Relaxed structures: HgZn3Se3Te

The amount of S in HgZn3Se3Te was varied, by putting it in place of one Se atom (next to 1 Hg and 3 Zn) in cells of 32 and 16 atoms. In each cell the atoms and the lattice relaxed.

HgZn3Se3Te (Pm), relaxed in HSE06 (our DFT code):
{"group": "Pm", "cell": {"a": 7.259, "b": 4.194, "c": 7.28, "beta": 109.6}, "sites": [["Hg", "1b", 0.9911, 0.5, 0.4946], ["Se", "1a", 0.3739, 0, 0.124], ["Se", "1a", 0.864, 0, 0.6384], ["Se", "1b", 0.8697, 0.5, 0.1081], ["Te", "1b", 0.3917, 0.5, 0.6314], ["Zn", "1a", 0.5067, 0, 0.4862], ["Zn", "1a", 0.9981, 0, 0.0015], ["Zn", "1b", 0.5046, 0.5, 0.0158]]}

HgZn3Se3Te (Pm), relaxed in PBEsol (our DFT code):
{"group": "Pm", "cell": {"a": 7.178, "b": 4.148, "c": 7.201, "beta": 109.61}, "sites": [["Hg", "1b", 0.9905, 0.5, 0.4941], ["Se", "1a", 0.3739, 0, 0.1236], ["Se", "1a", 0.8631, 0, 0.6398], ["Se", "1b", 0.8696, 0.5, 0.1067], ["Te", "1b", 0.3932, 0.5, 0.632], ["Zn", "1a", 0.5059, 0, 0.4854], ["Zn", "1a", 0.9991, 0, 0.0024], ["Zn", "1b", 0.5047, 0.5, 0.0161]]}

HgZn3Se3Te (Pm), relaxed in r2SCAN (our DFT code):
{"group": "Pm", "cell": {"a": 7.229, "b": 4.173, "c": 7.255, "beta": 109.64}, "sites": [["Hg", "1b", 0.9911, 0.5, 0.494], ["Se", "1a", 0.3741, 0, 0.1241], ["Se", "1a", 0.8627, 0, 0.64], ["Se", "1b", 0.8694, 0.5, 0.1064], ["Te", "1b", 0.3931, 0.5, 0.6319], ["Zn", "1a", 0.5063, 0, 0.4859], ["Zn", "1a", 0.9985, 0, 0.0017], ["Zn", "1b", 0.5047, 0.5, 0.016]]}

HgZn3Se3Te (Pm), relaxed in LDA (SIESTA):
{"group": "Pm", "cell": {"a": 7.083, "b": 4.109, "c": 7.111, "beta": 109.7}, "sites": [["Hg", "1b", 0.982, 0.5, 0.4908], ["Se", "1a", 0.3772, 0, 0.124], ["Se", "1a", 0.8636, 0, 0.6411], ["Se", "1b", 0.8722, 0.5, 0.1043], ["Te", "1b", 0.3885, 0.5, 0.6311], ["Zn", "1a", 0.0034, 0, 0.0041], ["Zn", "1a", 0.506, 0, 0.4876], ["Zn", "1b", 0.5072, 0.5, 0.0171]]}

S substituting for Se (next to 1 Hg and 3 Zn) in HgZn3Se3Te (Pm), 8.33% S, relaxed in HSE06 (our DFT code):
32
Lattice="0 8.359 0 7.2664 -4.1795 -0.0048 -2.413 0 -13.6335" pbc="T T T"
Se 4.834 -0.016 -11.071
Se 4.834 4.196 -11.071
Te 1.225 2.09 -10.963
Te 1.23 6.269 -10.938
Zn -0.12 0.001 -10.18
Zn 3.751 2.09 -10.195
Zn -0.12 4.179 -10.18
Zn 3.729 -2.09 -10.096
S 3.534 -2.09 -7.703
Se 0.131 0.003 -7.743
Se 3.524 2.09 -7.709
Se 0.131 4.176 -7.743
Hg 5.996 -2.09 -6.9
Zn 2.474 -0.067 -6.873
Hg 6.037 2.09 -6.886
Zn 2.474 4.246 -6.873
Se 2.428 -0.013 -4.297
Se 2.428 4.192 -4.297
Te 6.059 -2.09 -4.167
Te 6.071 2.09 -4.147
Zn 4.728 0.001 -3.368
Zn 1.326 2.09 -3.42
Zn 4.728 4.179 -3.368
Zn 1.324 6.269 -3.368
Se 4.969 0.001 -0.93
Se 1.099 2.09 -0.915
Se 4.969 4.179 -0.93
Se 1.11 6.269 -0.871
Hg 3.603 2.09 -0.062
Hg 3.629 -2.09 -0.04
Zn 0.014 0.007 -0.006
Zn 0.014 4.173 -0.006

S substituting for Se (next to 1 Hg and 3 Zn) in HgZn3Se3Te (Pm), 8.33% S, relaxed in PBEsol (our DFT code):
32
Lattice="0 8.2661 0 7.1916 -4.1331 -0.0057 -2.3865 0 -13.477" pbc="T T T"
Zn -2.369 0.007 -13.475
Zn -2.369 4.126 -13.475
Se 4.783 -0.018 -10.942
Se 4.783 4.151 -10.942
Te 1.215 2.067 -10.829
Te 1.219 6.2 -10.802
Zn -0.121 0.002 -10.068
Zn 3.716 2.067 -10.078
Zn -0.121 4.131 -10.068
Zn 3.692 -2.067 -9.976
Se 0.144 0.006 -7.659
Se 0.144 4.127 -7.659
S 3.485 -2.067 -7.615
Se 3.476 2.067 -7.621
Hg 5.923 -2.067 -6.83
Zn 2.453 -0.069 -6.79
Hg 5.973 2.067 -6.816
Zn 2.453 4.202 -6.79
Se 2.403 -0.014 -4.248
Se 2.403 4.147 -4.248
Te 6 -2.067 -4.112
Te 6.012 2.067 -4.092
Zn 1.316 2.067 -3.384
Zn 4.678 0.001 -3.335
Zn 4.678 4.132 -3.335
Zn 1.314 6.2 -3.327
Se 4.932 0.002 -0.925
Se 1.074 2.067 -0.909
Se 4.932 4.131 -0.925
Se 1.089 6.2 -0.859
Hg 3.558 2.067 -0.069
Hg 3.59 -2.067 -0.046

S substituting for Se (next to 1 Hg and 3 Zn) in HgZn3Se3Te (Pm), 8.33% S, relaxed in r2SCAN (our DFT code):
32
Lattice="0 8.3177 0 7.2441 -4.1588 -0.0066 -2.4022 0 -13.5718" pbc="T T T"
Se 4.824 -0.017 -11.018
Se 4.824 4.176 -11.018
Te 1.225 2.079 -10.909
Te 1.229 6.238 -10.881
Zn 3.742 2.079 -10.15
Zn 3.719 -2.079 -10.051
Zn -0.116 0.002 -10.135
Zn -0.116 4.157 -10.135
S 3.504 -2.079 -7.673
Se 0.148 0.006 -7.714
Se 3.502 2.079 -7.677
Se 0.148 4.153 -7.714
Hg 5.963 -2.079 -6.877
Hg 6.015 2.079 -6.861
Zn 2.468 -0.067 -6.838
Zn 2.468 4.226 -6.838
Se 2.425 -0.013 -4.275
Se 2.425 4.172 -4.275
Te 6.044 -2.079 -4.145
Te 6.056 2.079 -4.123
Zn 4.717 0.001 -3.356
Zn 1.324 2.079 -3.407
Zn 4.717 4.158 -3.356
Zn 1.322 6.238 -3.352
Se 4.97 0.002 -0.934
Se 1.08 2.079 -0.916
Se 4.97 4.157 -0.934
Se 1.095 6.238 -0.869
Hg 3.582 2.079 -0.068
Hg 3.614 -2.079 -0.043
Zn 0.015 0.006 -0.001
Zn 0.015 4.152 -0.001

S substituting for Se (next to 1 Hg and 3 Zn) in HgZn3Se3Te (Pm), 8.33% S, relaxed in LDA (SIESTA):
32
Lattice="0 8.1806 0 7.0985 -4.0903 -0.0103 -2.3467 0 -13.2826" pbc="T T T"
Zn -2.317 0.003 -13.247
Zn -2.317 4.087 -13.247
Se 4.722 -0.025 -10.764
Se 4.722 4.115 -10.764
Te 1.212 2.045 -10.711
Te 1.201 6.135 -10.677
Zn -0.101 0.009 -9.909
Zn 3.677 2.045 -9.923
Zn -0.101 4.081 -9.909
Zn 3.635 -2.045 -9.816
S 3.417 -2.045 -7.498
Se 0.152 0.025 -7.532
Se 3.408 2.045 -7.497
Se 0.152 4.065 -7.532
Hg 5.807 -2.045 -6.779
Hg -1.201 6.135 -6.798
Zn 2.434 -0.079 -6.67
Zn 2.434 4.169 -6.67
Se 2.379 -0.02 -4.174
Se 2.379 4.11 -4.174
Te 5.928 -2.045 -4.078
Te 5.947 2.045 -4.089
Zn 4.641 0.01 -3.284
Zn 1.312 2.045 -3.347
Zn 4.641 4.08 -3.284
Zn 1.296 6.135 -3.259
Se 4.885 0.017 -0.906
Se 1.024 2.045 -0.902
Se 4.885 4.073 -0.906
Se 1.074 6.135 -0.824
Hg 3.568 -2.045 -0.105
Hg 3.481 2.045 -0.13

S substituting for Se (next to 1 Hg and 3 Zn) in HgZn3Se3Te (Pm), 16.7% S, relaxed in HSE06 (our DFT code):
16
Lattice="4.8289 0 6.7977 -2.4203 4.1651 6.8018 -2.4203 -4.1651 6.8018" pbc="T T T"
Se -0.011 0.004 2.537
Zn 2.288 0.001 3.444
Se -1.328 -2.083 5.915
Se 2.541 0.002 5.876
S -1.313 2.083 5.914
Hg 1.143 2.083 6.733
Zn -2.374 0.063 6.757
Zn -2.374 4.102 6.757
Se -2.431 -0.004 9.339
Te 1.214 -2.083 9.468
Te 1.211 2.083 9.468
Zn -0.133 -0.001 10.245
Zn -3.513 2.083 10.235
Zn -3.535 -2.083 10.308
Se 0.12 -0.002 12.678
Hg -1.243 2.083 13.539

S substituting for Se (next to 1 Hg and 3 Zn) in HgZn3Se3Te (Pm), 16.7% S, relaxed in PBEsol (our DFT code):
16
Lattice="4.7791 0 6.7203 -2.3958 4.1175 6.7247 -2.3958 -4.1175 6.7247" pbc="T T T"
Se -0.012 0.005 2.51
Zn 2.263 0.002 3.401
Se -1.328 -2.059 5.847
Se 2.528 0.004 5.805
S -1.312 2.059 5.846
Hg 1.119 2.059 6.649
Zn -2.346 0.066 6.687
Zn -2.346 4.052 6.687
Se -2.407 -0.005 9.234
Te 1.205 -2.059 9.367
Te 1.2 2.059 9.369
Zn -0.133 -0.002 10.125
Zn -3.475 2.059 10.119
Zn -3.498 -2.059 10.194
Se 0.132 -0.004 12.53
Hg -1.236 2.059 13.376

S substituting for Se (next to 1 Hg and 3 Zn) in HgZn3Se3Te (Pm), 16.7% S, relaxed in r2SCAN (our DFT code):
16
Lattice="4.8138 0 6.7659 -2.4144 4.144 6.7713 -2.4144 -4.144 6.7713" pbc="T T T"
Se -0.007 0.004 2.531
Zn 2.284 0.002 3.427
Se 2.548 0.005 5.844
Se -1.339 -2.072 5.886
S -1.33 2.072 5.883
Zn -2.368 0.063 6.732
Hg 1.123 2.072 6.697
Zn -2.368 4.081 6.732
Se -2.421 -0.004 9.302
Te 1.212 -2.072 9.429
Te 1.208 2.072 9.431
Zn -0.131 -0.002 10.199
Zn -3.505 2.072 10.189
Zn -3.526 -2.072 10.261
Se 0.134 -0.005 12.615
Hg -1.248 2.072 13.47
